Relaxed structures from a DFT study of C on Se's site in CdSe (P63mc)

They can include metastable forms and reference structures, such as a clean host or a free molecule. Learned potentials proposed many of the starting structures, and made any amorphous part.

A periodic cell (CCd24Se23, charge -2), relaxed in r2SCAN+rVV10:
48
Lattice="8.6326 0 -7.0431 -4.3163 7.476 -7.0431 4.3163 7.476 7.0431" pbc="T T T"
Cd 6.089 8.961 -10.699
Cd 4.342 5.034 -10.601
Se 2.126 8.721 -7.985
Se 6.439 8.693 -7.97
Se 4.299 4.956 -7.926
Cd 2.149 6.253 -7.064
Cd 4.286 9.936 -7.053
Cd 8.57 9.95 -7.066
Cd 6.474 6.221 -7.025
Cd -2.184 6.252 -7.014
Cd -0.033 9.911 -7.025
Cd 8.623 2.501 -6.541
Se 4.392 2.458 -4.37
C 8.654 2.5 -4.387
Se 2.185 6.241 -4.4
Se 6.568 6.194 -4.374
Se -2.133 6.326 -4.368
Se -0.054 9.943 -4.375
Se 4.337 9.974 -4.381
Se 8.668 9.988 -4.402
Se 6.495 13.793 -4.376
Cd 6.892 1.488 -3.684
Cd 8.673 4.531 -3.655
Cd 4.373 4.973 -3.56
Cd 2.204 1.279 -3.485
Cd -0.004 5.022 -3.498
Cd 6.515 8.694 -3.545
Cd 2.14 8.753 -3.536
Cd 4.368 12.491 -3.539
Se -0.03 4.899 -0.859
Se 4.289 4.958 -0.885
Se 8.621 4.951 -0.929
Se 2.125 8.691 -0.872
Se 6.461 8.705 -0.879
Se -0.019 12.459 -0.888
Se 4.291 12.451 -0.875
Se 2.064 1.271 -0.848
Se 10.847 8.737 -0.845
Cd 2.105 6.177 0.03
Cd 6.478 6.182 -0.021
Cd 10.736 6.224 0.011
Cd 4.288 9.946 0.001
Cd 8.653 9.923 0.025
Se 6.491 6.251 2.642
Se 4.336 9.986 2.646
Se 2.109 6.212 2.677
Cd 4.311 4.983 3.477
Cd 2.189 8.7 3.559

A periodic cell (CCd24Se23, atomic moments summing to 1.2 μB), relaxed in r2SCAN+rVV10:
48
Lattice="8.6326 0 -7.0431 -4.3163 7.476 -7.0431 4.3163 7.476 7.0431" pbc="T T T"
Cd 6.205 8.833 -10.866
Se 6.407 8.724 -8.115
Se 2.214 8.741 -7.958
Se 4.309 4.956 -7.948
Cd 2.168 6.232 -7.071
Cd 6.465 6.256 -7.108
Cd 8.551 9.93 -7.106
Cd 4.343 2.477 -7.016
Cd 4.355 9.972 -6.978
Cd 8.744 2.349 -6.678
Se 4.391 2.524 -4.358
C 8.645 2.55 -4.378
Se -2.126 6.242 -4.361
Se 6.505 6.247 -4.436
Se 2.114 6.25 -4.404
Se 8.649 9.948 -4.432
Se -0.07 9.966 -4.432
Se 6.543 13.881 -4.397
Se 4.322 10.016 -4.343
Cd 6.721 1.514 -3.563
Cd 8.475 4.644 -3.572
Cd 4.316 5.06 -3.558
Cd 8.626 12.455 -3.567
Cd 2.2 1.26 -3.502
Cd 2.116 8.748 -3.514
Cd 6.498 8.724 -3.494
Cd 10.801 8.668 -3.482
Cd 4.386 12.559 -3.537
Cd 0.014 4.945 -3.415
Se 4.287 4.998 -0.893
Se 8.621 4.965 -0.906
Se 2.123 8.683 -0.86
Se 4.33 12.439 -0.888
Se -0.011 12.451 -0.874
Se 2.181 1.208 -0.846
Se 6.49 8.716 -0.846
Se 10.882 8.757 -0.802
Se -0.015 4.839 -0.748
Cd 4.355 2.493 -0.043
Cd 6.463 6.2 -0.008
Cd 10.768 6.229 -0.016
Cd 4.296 9.944 -0.003
Cd 2.171 13.652 0.03
Cd 2.113 6.195 0.066
Se 6.473 6.241 2.649
Se 2.031 6.13 2.724
Se 4.327 9.943 2.658
Cd 4.294 4.991 3.504

A periodic cell (CCd24Se23, charge +2), relaxed in r2SCAN+rVV10:
48
Lattice="8.6326 0 -7.0431 -4.3163 7.476 -7.0431 4.3163 7.476 7.0431" pbc="T T T"
Cd 1.594 8.451 -10.357
Se 6.431 8.777 -8.414
Se 2.276 8.66 -7.889
Se 4.228 4.982 -7.842
Cd 6.361 6.409 -7.251
Cd 8.474 9.939 -7.221
Cd 8.202 2.473 -7.117
Cd 4.494 9.933 -7.15
Cd 2.074 6.193 -6.92
Cd 0.491 10.173 -6.774
Se 6.416 6.332 -4.55
Se 4.309 9.997 -4.514
Se 8.536 9.987 -4.541
Se 6.504 13.695 -4.404
Se 4.19 2.584 -4.306
Se 2.165 6.257 -4.303
Se -2.172 6.138 -4.228
Cd -2.097 8.789 -4.168
Se 0.199 10.095 -4.218
Cd 10.689 8.798 -3.635
Cd 4.378 5.089 -3.454
Cd 6.422 8.795 -3.532
Cd 4.321 12.428 -3.548
Cd 0.054 5.018 -3.375
Cd 2.293 8.719 -3.392
Cd 8.589 12.37 -3.419
Cd 2.042 1.351 -3.265
Cd 8.574 5.657 -3.325
Se 10.485 8.693 -0.96
Se 6.372 8.706 -0.895
Se 4.306 12.405 -0.885
Se 4.268 4.999 -0.824
Se 8.477 4.986 -0.839
Se 2.11 8.712 -0.773
Se -0.118 12.524 -0.811
Se -0.117 4.979 -0.749
Se 2.526 1.166 -0.522
Cd 2.073 6.196 0.037
Cd 10.635 6.249 0.013
Cd 6.364 6.296 0.131
Cd 4.276 9.929 0.098
Cd 8.433 9.988 0.081
Cd 2.128 13.197 0.27
C 1.376 1.683 0.803
Se 2.213 6.246 2.675
Se 6.539 6.387 2.767
Se 4.283 10.019 2.757
Cd 4.413 5.121 3.624

A periodic cell (CCd24Se23, charge +2, atomic moments summing to 1.1 μB), relaxed in r2SCAN+rVV10:
48
Lattice="8.6326 0 -7.0431 -4.3163 7.476 -7.0431 4.3163 7.476 7.0431" pbc="T T T"
Cd 1.635 8.431 -10.336
Se 6.409 8.777 -8.353
Se 4.251 4.964 -7.862
Se 2.22 8.678 -7.857
Cd 6.35 6.4 -7.224
Cd 8.265 2.639 -7.06
Cd 4.434 9.946 -7.137
Cd 8.483 9.896 -7.147
Cd 2.099 6.181 -6.949
Cd 0.24 10.12 -6.93
Se 6.403 6.32 -4.535
Se 8.544 9.949 -4.481
Se 4.297 9.983 -4.501
Se 6.501 13.677 -4.397
Se 4.257 2.592 -4.31
Se -2.179 6.114 -4.315
Se 2.155 6.267 -4.326
Se 0.112 10.084 -4.325
Cd -2.124 8.729 -4.047
Cd 2.092 1.332 -3.457
Cd 2.211 8.749 -3.457
Cd 6.4 8.781 -3.498
Cd 10.709 8.797 -3.543
Cd 4.343 12.405 -3.518
Cd 0.04 5.034 -3.418
Cd 4.344 5.109 -3.44
Cd 8.604 12.371 -3.444
Cd 0.036 12.538 -3.401
Cd 8.57 5.663 -3.322
Se 6.398 8.695 -0.857
Se 10.611 8.713 -0.87
Se 4.34 12.37 -0.875
Se 8.527 5.008 -0.832
Se -0.07 5.073 -0.777
Se 4.295 5.053 -0.82
Se 2.111 8.744 -0.826
Se -0.098 12.448 -0.799
Se 2.401 1.079 -0.566
Cd 10.708 6.235 0.017
Cd 2.125 6.265 0.045
Cd 4.273 9.914 0.099
Cd 8.484 9.971 0.07
Cd 2.15 13.366 0.119
Cd 6.415 6.276 0.165
C 1.389 1.702 0.89
Se 2.208 6.272 2.685
Se 6.516 6.313 2.804
Se 4.278 10.019 2.762

A periodic cell (CCd24Se23, charge +4), relaxed in r2SCAN+rVV10:
48
Lattice="8.6326 0 -7.0431 -4.3163 7.476 -7.0431 4.3163 7.476 7.0431" pbc="T T T"
Cd 4.268 4.964 -10.442
Cd 1.606 8.488 -10.428
Se 4.696 8.791 -10.099
Se 2.252 8.598 -7.883
Se 4.244 5.007 -7.848
Cd 4.278 2.494 -7.008
Cd 6.454 13.692 -6.978
Cd 6.482 5.634 -6.832
Cd 2.1 6.157 -6.835
Cd 3.858 10.324 -6.774
Cd -1.386 8.341 -4.776
Se -2.145 5.965 -4.473
Se 0.3 10.152 -4.478
Se 4.255 2.65 -4.353
Se 6.518 6.266 -4.359
Se 6.494 13.666 -4.362
Se 2.166 6.28 -4.258
Se 4.432 9.936 -4.332
Se 8.712 9.988 -4.288
C 8.875 2.822 -3.798
Cd 8.646 5.017 -3.561
Cd 0.083 4.913 -3.498
Cd 6.59 8.732 -3.47
Cd 2.231 1.223 -3.425
Cd 4.356 5.119 -3.406
Cd 10.817 8.719 -3.351
Cd 2.278 8.754 -3.42
Cd 4.377 12.388 -3.407
Se 8.625 5.056 -0.907
Se 6.493 8.741 -0.858
Se -0.133 12.394 -0.927
Se 0.095 5.008 -0.836
Se 4.383 5.104 -0.809
Se 2.22 8.676 -0.815
Se 4.363 12.376 -0.792
Se 2.34 1.153 -0.654
Se 10.802 8.729 -0.701
Cd 0.114 2.449 -0.518
Cd 4.522 2.641 -0.116
Cd 2.099 13.463 -0.136
Cd 2.222 6.231 0.133
Cd 6.528 6.327 0.112
Cd 4.368 9.9 0.134
Cd 0.477 10.197 0.237
Se 6.592 6.234 2.746
Se 2.147 6.278 2.728
Se 4.367 9.885 2.791
Cd 4.339 5.138 3.502

A periodic cell (CCd24Se23, charge -1, atomic moments summing to 0.6 μB), relaxed in r2SCAN+rVV10:
48
Lattice="8.6326 0 -7.0431 -4.3163 7.476 -7.0431 4.3163 7.476 7.0431" pbc="T T T"
Cd 6.249 9.033 -10.798
Cd 4.349 5.052 -10.603
Se 2.183 8.729 -8.095
Se 6.438 8.695 -8.049
Se 4.312 4.969 -7.934
Cd 6.497 6.223 -7.064
Cd 2.158 6.268 -7.1
Cd 0.028 9.925 -7.107
Cd 8.556 9.939 -7.077
Cd -2.155 6.221 -6.994
Cd 4.308 9.909 -7.034
Cd 6.449 13.68 -7.034
Cd 8.549 2.306 -6.589
Se 4.314 2.517 -4.385
C 8.697 2.52 -4.376
Se 2.137 6.242 -4.423
Se 6.588 6.184 -4.401
Se 0.037 9.981 -4.44
Se 4.346 9.986 -4.375
Se 8.657 10.001 -4.412
Se 6.524 13.864 -4.383
Se -2.117 6.352 -4.346
Cd 6.756 1.59 -3.8
Cd 4.353 5.045 -3.582
Cd 4.389 12.522 -3.551
Cd 2.166 1.263 -3.457
Cd 8.628 4.542 -3.51
Cd 2.167 8.731 -3.504
Cd 6.521 8.687 -3.547
Cd -0.016 4.992 -3.442
Se 8.613 4.949 -0.856
Se 4.274 4.976 -0.91
Se 6.448 8.7 -0.887
Se 10.787 8.708 -0.873
Se 4.308 12.447 -0.89
Se 0.001 12.451 -0.884
Se 2.095 1.253 -0.813
Se -0.027 4.789 -0.778
Se 2.117 8.668 -0.85
Cd 2.088 6.153 0.046
Cd 6.444 6.195 -0.016
Cd 4.283 9.945 -0.004
Cd 8.611 9.942 0.006
Se 6.495 6.256 2.643
Se 4.323 9.978 2.648
Se 2.069 6.151 2.698
Cd 4.32 5 3.487
Cd 2.167 8.678 3.515

A periodic cell (CCd24Se23, charge +1, atomic moments summing to 0.6 μB), relaxed in r2SCAN+rVV10:
48
Lattice="8.6326 0 -7.0431 -4.3163 7.476 -7.0431 4.3163 7.476 7.0431" pbc="T T T"
Cd 4.355 5.033 -10.605
Cd 2.678 8.976 -10.467
C 4.807 9.729 -10.42
Se 5.722 9.124 -8.857
Se 4.21 4.968 -7.942
Se 2.026 8.709 -7.882
Cd 2.084 6.265 -6.986
Cd 4.126 10.055 -6.96
Cd 4.268 2.502 -6.95
Cd 6.4 13.687 -6.879
Cd 6.377 5.727 -6.818
Cd -2.379 8.84 -4.759
Se -2.127 6.189 -4.518
Se 2.253 6.22 -4.36
Se 0.037 9.952 -4.367
Se 4.401 9.965 -4.355
Se 8.644 9.962 -4.379
Se 4.59 2.464 -4.323
Se 6.686 6.104 -4.289
Se 6.565 13.902 -4.279
Cd 0.036 5.013 -3.656
Cd 2.391 1.268 -3.479
Cd 4.415 4.97 -3.512
Cd 6.515 8.64 -3.499
Cd 2.203 8.733 -3.542
Cd 4.453 12.489 -3.526
Cd 8.695 4.466 -3.316
Se -0.037 5.067 -0.955
Se 4.274 5.085 -0.87
Se 2.151 8.668 -0.868
Se 10.696 8.677 -0.879
Se 6.458 8.757 -0.851
Se 4.324 12.392 -0.873
Se -0.145 12.488 -0.947
Cd -0.039 2.484 -0.76
Se 2.216 1.233 -0.737
Se 8.522 5.107 -0.721
Cd 2.108 13.553 -0.113
Cd 4.397 2.659 0.059
Cd 2.114 6.199 0.115
Cd 6.384 6.321 0.134
Cd 4.302 9.93 0.083
Cd 0.306 10.188 0.096
Se 2.023 6.076 2.721
Se 6.525 6.239 2.773
Se 4.398 9.885 2.77
Cd 4.303 4.981 3.431
Cd 2.141 8.594 3.492

A periodic cell (CCd24Se23, charge +1, atomic moments summing to 1.8 μB), relaxed in r2SCAN+rVV10:
48
Lattice="8.6326 0 -7.0431 -4.3163 7.476 -7.0431 4.3163 7.476 7.0431" pbc="T T T"
Cd 6.284 8.9 -10.636
Se 2.205 8.731 -8.013
Se 6.406 8.755 -7.98
Se 4.302 4.951 -7.94
Cd 2.166 6.235 -7.077
Cd 6.439 6.246 -7.101
Cd 8.594 9.964 -7.06
Cd -2.162 6.239 -6.986
Cd 4.289 9.959 -6.925
Cd 8.589 2.498 -6.77
Se 4.388 2.474 -4.352
C 8.62 2.466 -4.405
Se 6.546 6.142 -4.44
Se 2.141 6.236 -4.417
Se 8.645 9.924 -4.403
Se -0.067 9.981 -4.442
Se 6.522 13.767 -4.43
Se -2.177 6.336 -4.329
Se 4.318 9.972 -4.311
Cd 6.685 1.344 -3.639
Cd 8.679 4.759 -3.622
Cd 4.315 5.011 -3.553
Cd 8.642 12.431 -3.551
Cd 2.164 1.268 -3.458
Cd -0.016 4.99 -3.488
Cd 6.503 8.649 -3.514
Cd 2.102 8.72 -3.511
Cd 10.811 8.7 -3.481
Cd 0.083 12.462 -3.529
Cd 4.352 12.513 -3.49
Se 8.624 4.909 -0.96
Se 4.303 4.989 -0.901
Se 2.128 8.714 -0.867
Se 6.463 8.703 -0.873
Se 0.021 12.457 -0.876
Se 2.087 1.282 -0.782
Se -0.013 4.929 -0.802
Se 10.814 8.737 -0.797
Se 4.297 12.471 -0.85
Cd 4.343 2.484 -0.067
Cd 2.153 6.228 0.013
Cd 6.476 6.198 -0.044
Cd 10.77 6.188 -0.049
Cd 8.598 9.949 0.036
Cd 4.299 9.957 -0.012
Se 6.524 6.265 2.619
Se 2.169 6.163 2.675
Se 4.321 9.973 2.653

A periodic cell (CCd24Se23, charge +3, atomic moments summing to 0.6 μB), relaxed in r2SCAN+rVV10:
48
Lattice="8.6326 0 -7.0431 -4.3163 7.476 -7.0431 4.3163 7.476 7.0431" pbc="T T T"
Cd 4.316 4.988 -10.451
Cd 1.747 8.466 -10.461
Se 4.718 9.154 -10.264
Se 2.168 8.597 -7.878
Se 4.238 4.966 -7.847
Cd 6.484 5.671 -6.88
Cd 2.102 6.149 -6.852
Cd 3.897 10.28 -6.923
Cd 8.682 2.577 -6.716
Cd -1.581 8.33 -4.662
C 8.794 2.916 -4.453
Se -2.075 5.865 -4.482
Se 6.494 6.27 -4.382
Se 4.409 9.915 -4.43
Se 0.218 10.077 -4.449
Se 6.507 13.613 -4.392
Se 4.276 2.575 -4.319
Se 2.198 6.232 -4.263
Se 8.757 9.959 -4.231
Cd 8.659 5.024 -3.613
Cd 2.263 8.724 -3.478
Cd 6.569 8.746 -3.504
Cd 4.37 12.36 -3.469
Cd 0.144 4.845 -3.441
Cd 4.385 5.058 -3.387
Cd 2.206 1.227 -3.324
Cd 10.917 8.755 -3.263
Se 8.626 5.08 -0.946
Se 2.223 8.691 -0.855
Se 6.501 8.714 -0.883
Se -0.112 12.39 -0.902
Se 0.11 4.974 -0.81
Se 4.367 5.059 -0.777
Se 4.361 12.381 -0.845
Se 2.162 1.21 -0.587
Se 10.89 8.796 -0.629
Cd 4.411 2.563 -0.089
Cd 2.124 13.515 -0.144
Cd 10.767 6.253 0.03
Cd 2.213 6.26 0.145
Cd 6.517 6.299 0.12
Cd 4.383 9.906 0.084
Cd 8.608 9.918 0.058
Cd 0.531 10.215 0.299
Se 4.406 9.866 2.727
Se 6.579 6.245 2.762
Se 2.189 6.313 2.759
Cd 4.351 5.074 3.512

A periodic cell (CCd24Se23, charge +3, atomic moments summing to 0.6 μB), relaxed in r2SCAN+rVV10:
48
Lattice="8.6326 0 -7.0431 -4.3163 7.476 -7.0431 4.3163 7.476 7.0431" pbc="T T T"
Cd 1.604 8.44 -10.322
Se 6.402 8.752 -8.386
Se 4.22 4.988 -7.824
Se 2.222 8.651 -7.848
Cd 6.342 6.397 -7.21
Cd 8.441 9.887 -7.161
Cd 8.299 2.57 -7.127
Cd 4.455 9.927 -7.149
Cd 2.062 6.17 -6.893
Cd 0.542 10.288 -6.783
Se 6.403 6.349 -4.531
Se 4.287 9.991 -4.513
Se 8.535 9.971 -4.493
Se 6.499 13.695 -4.38
Se 4.284 2.626 -4.329
Se 2.134 6.283 -4.29
Se -2.202 6.099 -4.238
Se 0.134 10.119 -4.25
Cd -2.032 8.69 -4.096
Cd 10.678 8.786 -3.561
Cd 4.337 12.413 -3.551
Cd 4.349 5.137 -3.463
Cd 6.396 8.805 -3.503
Cd 2.249 8.752 -3.407
Cd 8.547 12.352 -3.388
Cd 0.057 5.039 -3.343
Cd 8.55 5.656 -3.312
Se 6.402 8.733 -0.86
Se 10.614 8.692 -0.88
Se 4.297 12.427 -0.897
Se 8.481 4.985 -0.831
Se 4.257 5.053 -0.843
Se 2.1 8.759 -0.791
Se -0.16 12.461 -0.781
Se -0.073 5.035 -0.709
Se 2.512 1.086 -0.642
Cd 10.629 6.224 0.05
Cd 2.113 6.282 0.067
Cd 6.379 6.303 0.113
Cd 4.274 9.95 0.072
Cd 8.511 9.988 0.05
Cd 2.096 13.046 0.283
C 1.519 1.611 0.716
Se 2.187 6.264 2.696
Se 4.223 10.063 2.74
Se 6.503 6.294 2.761
Cd 6.397 8.825 3.292
Cd 4.337 5.128 3.674

A periodic cell (CCd24Se23, charge +2), relaxed in r2SCAN+rVV10:
48
Lattice="8.6326 0 -7.0431 -4.3163 7.476 -7.0431 4.3163 7.476 7.0431" pbc="T T T"
Cd 4.321 5.043 -10.576
Cd 6.398 9.106 -10.604
Cd 1.677 8.401 -10.401
Se 6.459 8.784 -7.983
Se 4.241 4.944 -7.941
Se 2.212 8.699 -7.907
Cd 6.373 6.279 -7.195
Cd 4.288 2.485 -7.003
Cd 2.11 6.187 -7.038
Cd -2.227 6.281 -6.98
Cd 0.028 9.894 -7.022
Cd 4.359 9.944 -6.965
Cd 8.624 9.945 -7.031
Cd 8.689 2.709 -6.645
C 9.744 3.274 -4.744
Se 6.41 6.28 -4.511
Se 6.432 13.625 -4.488
Se 4.252 2.518 -4.356
Se 2.224 6.193 -4.405
Se -2.284 6.506 -4.357
Se 0.229 9.775 -4.397
Se 8.681 9.981 -4.369
Se 4.38 9.978 -4.348
Cd -0.089 5.188 -3.711
Cd 6.534 8.746 -3.464
Cd 0.216 12.202 -3.453
Cd 4.246 12.462 -3.49
Cd 2.056 1.34 -3.378
Cd 4.339 4.988 -3.44
Cd 8.28 4.986 -3.394
Cd 2.337 8.612 -3.406
Cd 10.882 9.453 -3.115
Se -0.229 4.918 -1.074
Se 8.568 4.966 -0.856
Se -0.023 12.44 -0.864
Se 4.289 4.944 -0.808
Se 2.143 8.643 -0.77
Se 6.477 8.7 -0.845
Se 4.226 12.482 -0.847
Se 2.075 1.326 -0.75
Se 10.915 8.828 -0.612
Cd 1.95 6.088 -0.323
Cd 10.769 6.239 -0.1
Cd 4.301 9.96 -0.051
Cd 6.403 6.244 0.08
Se 2.036 4.871 2.233
Se 4.341 10.093 2.594
Se 6.413 6.318 2.712

A periodic cell (CCd48Se47, charge -2), relaxed in r2SCAN+rVV10:
96
Lattice="0 0 14.0861 12.9489 7.476 0 0 14.9521 0" pbc="T T T"
Cd 4.243 2.462 0.048
Cd 2.089 6.188 0.049
Cd 6.45 6.217 0.019
Cd 10.78 6.282 0.047
Cd 8.67 9.936 0.045
Cd 4.298 9.962 0.023
Cd 6.464 13.694 0.021
Cd 10.82 13.664 0.047
Cd 2.134 13.761 0.048
Cd 8.614 17.437 0.023
Cd 12.932 17.446 0.019
Cd 12.932 9.967 0.501
C 0.011 2.504 2.652
Se 4.248 2.453 2.685
Se 2.087 6.207 2.686
Se 6.464 6.229 2.666
Se 10.79 6.33 2.683
Se 8.706 9.927 2.682
Se 0.005 9.999 2.665
Se 4.324 9.977 2.671
Se 6.5 13.707 2.668
Se 10.878 13.681 2.682
Se 2.176 13.796 2.684
Se 8.639 17.455 2.671
Cd 1.759 1.485 3.373
Cd 0.017 4.529 3.374
Cd 11.199 8.972 3.364
Cd 4.274 4.967 3.475
Cd 8.673 5.022 3.507
Cd 2.156 8.697 3.511
Cd 6.519 8.743 3.513
Cd 8.695 12.441 3.472
Cd 0.008 12.531 3.475
Cd 4.298 12.496 3.512
Cd 6.441 16.225 3.507
Cd 10.806 16.168 3.507
Se 2.128 1.24 6.099
Se 10.779 8.724 6.083
Se 12.933 12.441 6.095
Se 8.616 12.452 6.15
Se 4.298 4.975 6.154
Se 8.622 4.978 6.174
Se 2.14 8.708 6.179
Se 6.459 8.716 6.179
Se 4.294 12.454 6.179
Se 6.451 16.195 6.175
Se 10.771 16.185 6.174
Se 12.93 19.929 6.153
Cd 4.248 2.467 7.019
Cd 2.107 6.188 7.022
Cd 6.45 6.214 7.04
Cd 10.783 6.274 7.015
Cd 8.659 9.946 7.019
Cd 12.924 9.956 7.011
Cd 2.127 13.74 7.024
Cd 6.465 13.695 7.04
Cd 10.808 13.664 7.015
Cd 8.613 17.436 7.046
Cd 12.928 17.444 7.04
Cd 4.296 9.959 7.051
Se 0.002 2.501 9.666
Se 4.311 2.495 9.682
Se 2.156 6.232 9.685
Se 6.473 6.236 9.7
Se 10.797 6.25 9.68
Se 0.005 9.983 9.7
Se 4.323 9.976 9.711
Se 8.648 9.972 9.682
Se 2.161 13.723 9.687
Se 6.486 13.715 9.7
Se 10.803 13.711 9.679
Se 8.637 17.453 9.706
Cd 2.144 1.266 10.611
Cd 0.004 4.974 10.608
Cd 4.31 4.983 10.589
Cd 8.649 5.004 10.584
Cd 2.16 8.719 10.587
Cd 6.495 8.735 10.588
Cd 10.814 8.741 10.615
Cd 0.003 12.485 10.589
Cd 4.315 12.48 10.587
Cd 8.653 12.462 10.587
Cd 6.467 16.214 10.587
Cd 10.8 16.195 10.586
Se 2.067 1.285 13.233
Se 4.287 4.973 13.235
Se 8.631 4.986 13.231
Se 2.141 8.699 13.234
Se 6.472 8.723 13.234
Se 10.851 8.761 13.236
Se 8.626 12.448 13.233
Se 12.932 12.368 13.23
Se 4.285 12.463 13.233
Se 6.443 16.2 13.234
Se 10.774 16.176 13.233
Se 12.933 19.944 13.234

A periodic cell (CCd48Se47, atomic moments summing to 1.2 μB), relaxed in r2SCAN+rVV10:
96
Lattice="0 0 14.0861 12.9489 7.476 0 0 14.9521 0" pbc="T T T"
Cd 10.817 6.255 0.042
Cd 4.348 9.939 0.027
Cd 8.686 9.964 0.03
Cd 10.817 13.66 0.033
Cd 8.674 17.429 0.023
Cd 2.146 6.195 0.057
Cd 0.177 2.382 0.377
Se 4.265 2.511 2.623
Se 6.468 6.242 2.65
C 12.936 9.973 2.642
Se 2.126 13.746 2.627
Se 6.43 13.734 2.62
Se 1.998 6.085 2.702
Se 10.842 6.434 2.687
Se 4.283 9.94 2.678
Se 8.672 9.989 2.682
Se 10.795 13.662 2.682
Se 8.653 17.485 2.675
Se 12.944 17.453 2.651
Cd 1.923 1.387 3.213
Cd 4.278 5.015 3.501
Cd 8.698 5.075 3.495
Cd 2.112 8.623 3.513
Cd 6.493 8.737 3.542
Cd 11.02 9.044 3.511
Cd 12.774 12.077 3.515
Cd 4.279 12.469 3.518
Cd 8.577 12.496 3.522
Cd 6.453 16.236 3.501
Cd 10.804 16.175 3.544
Cd 12.917 19.96 3.504
Se 2.087 1.293 5.952
Se 10.815 8.753 6.148
Se 12.931 12.427 6.149
Se 6.454 16.217 6.149
Se 4.32 5.004 6.158
Se 8.65 5.009 6.151
Se 2.155 8.702 6.166
Se 6.485 8.739 6.192
Se 4.294 12.47 6.164
Se 8.624 12.467 6.18
Se 10.788 16.182 6.192
Se 12.943 19.925 6.16
Cd 4.24 2.482 6.955
Cd 2.137 6.206 7.042
Cd 6.486 6.234 7.05
Cd 10.807 6.257 7.039
Cd 4.305 9.97 7.047
Cd 6.461 13.719 7.024
Cd 2.132 13.789 6.955
Cd 8.625 17.464 7.017
Cd 0.018 2.485 7.105
Cd 0.004 9.958 7.056
Cd 8.657 9.974 7.071
Cd 10.798 13.684 7.077
Se 2.172 13.726 9.623
Se 4.307 17.436 9.624
Se 0.03 2.479 9.73
Se 2.132 6.209 9.703
Se 6.492 6.225 9.702
Se 10.803 6.267 9.699
Se 0.018 9.967 9.707
Se 4.324 9.95 9.697
Se 8.677 9.95 9.726
Se 6.489 13.711 9.676
Se 10.838 13.683 9.73
Se 8.657 17.455 9.673
Cd 4.316 4.972 10.535
Cd 0.022 12.479 10.536
Cd 4.316 12.462 10.522
Cd 6.478 16.221 10.519
Cd 2.167 8.7 10.591
Cd 6.494 8.723 10.582
Cd 8.644 12.461 10.561
Cd 2.187 16.185 10.599
Cd 10.799 16.193 10.572
Cd 8.661 19.941 10.582
Cd 0.02 4.941 10.688
Cd 10.837 8.734 10.675
Se 4.317 4.994 13.193
Se 2.179 8.684 13.244
Se 6.524 8.716 13.234
Se 4.339 12.418 13.178
Se 8.646 12.452 13.213
Se 2.215 16.164 13.236
Se 6.52 16.202 13.176
Se 10.817 16.153 13.226
Se 8.674 19.934 13.237
Se 12.947 19.924 13.191
Se 0.017 4.839 13.344
Se 10.918 8.775 13.332
Cd 6.486 6.212 14.083
Cd 0.014 9.959 14.084
Cd 2.183 13.646 14.069
Cd 6.478 13.705 14.052
Cd 4.377 17.454 14.065

A periodic cell (CCd48Se47, charge +2), relaxed in r2SCAN+rVV10:
96
Lattice="0 0 14.0861 12.9489 7.476 0 0 14.9521 0" pbc="T T T"
Cd 2.172 13.24 0.186
Cd 4.824 17.635 0.193
C 1.39 1.689 0.775
Se 2.244 6.202 2.578
Se 6.521 6.269 2.583
Se 0.028 9.949 2.592
Se 4.346 10.004 2.566
Se 8.669 10.015 2.573
Se 6.484 13.714 2.599
Se 10.785 13.682 2.574
Se 8.661 17.416 2.579
Se 10.869 21.143 2.563
Se 2.188 13.575 2.741
Se 4.526 17.527 2.752
Cd 2.234 16.222 2.863
Cd 2.222 8.737 3.441
Cd 6.48 8.76 3.446
Cd 8.654 19.905 3.417
Cd 8.619 12.491 3.535
Cd 10.81 16.202 3.462
Cd 4.414 5.073 3.619
Cd 4.414 12.431 3.601
Cd 6.597 16.139 3.617
Cd 12.944 19.854 3.612
Cd 0.042 5.575 3.743
Cd 10.303 8.404 3.738
Se 2.102 1.3 5.685
Se 8.617 5.001 6.063
Se 2.148 8.708 6.084
Se 6.455 8.729 6.094
Se 8.617 12.475 6.148
Se 10.795 16.209 6.106
Se 4.298 4.993 6.224
Se 10.78 8.742 6.237
Se 4.288 12.482 6.214
Se 12.928 12.45 6.236
Se 6.459 16.205 6.228
Se 12.94 19.957 6.217
Cd 4.182 2.433 6.903
Cd 2.14 13.883 6.895
Cd 0.124 2.414 6.988
Cd 6.488 6.246 7.008
Cd 10.74 6.199 7.043
Cd 0.015 9.956 6.999
Cd 4.29 9.954 6.996
Cd 8.563 9.995 7.025
Cd 10.744 13.745 7.038
Cd 8.649 17.481 6.987
Cd 2.154 6.268 7.075
Cd 6.466 13.702 7.058
Se 4.193 2.455 9.599
Se 6.468 6.243 9.647
Se 0 9.971 9.639
Se 4.265 9.978 9.634
Se 12.938 9.964 9.649
Se 2.133 13.855 9.592
Se 8.616 17.483 9.626
Se 2.143 6.238 9.705
Se 8.57 10.007 9.651
Se 6.448 13.718 9.687
Se 10.736 13.738 9.667
Se 10.765 21.166 9.673
Cd 4.325 4.947 10.447
Cd 10.727 8.73 10.401
Cd 0.043 12.479 10.411
Cd 4.235 12.492 10.404
Cd 6.423 16.252 10.392
Cd 6.422 8.737 10.5
Cd 12.895 12.485 10.457
Cd 10.767 16.245 10.493
Cd 8.601 4.993 10.558
Cd 2.135 8.73 10.559
Cd 8.598 12.483 10.561
Cd 2.085 1.301 10.725
Se 4.277 4.951 13.116
Se 6.409 8.7 13.141
Se 10.601 8.683 13.068
Se 4.33 12.454 13.079
Se 12.89 12.473 13.125
Se 6.562 16.171 13.061
Se 10.829 16.217 13.135
Se 12.931 19.975 13.093
Se 8.582 4.967 13.197
Se 2.125 8.704 13.198
Se 8.598 12.478 13.2
Se 2.518 16.091 13.518
Cd 12.586 10.028 13.94
Cd 2.124 6.194 14.012
Cd 6.411 6.228 14.023
Cd 10.754 6.216 13.996
Cd 4.286 9.974 14.002
Cd 8.508 9.987 14.007
Cd 6.43 13.731 14.047
Cd 10.756 13.749 13.996
Cd 8.682 17.417 14.022
Cd 12.94 17.493 14.032
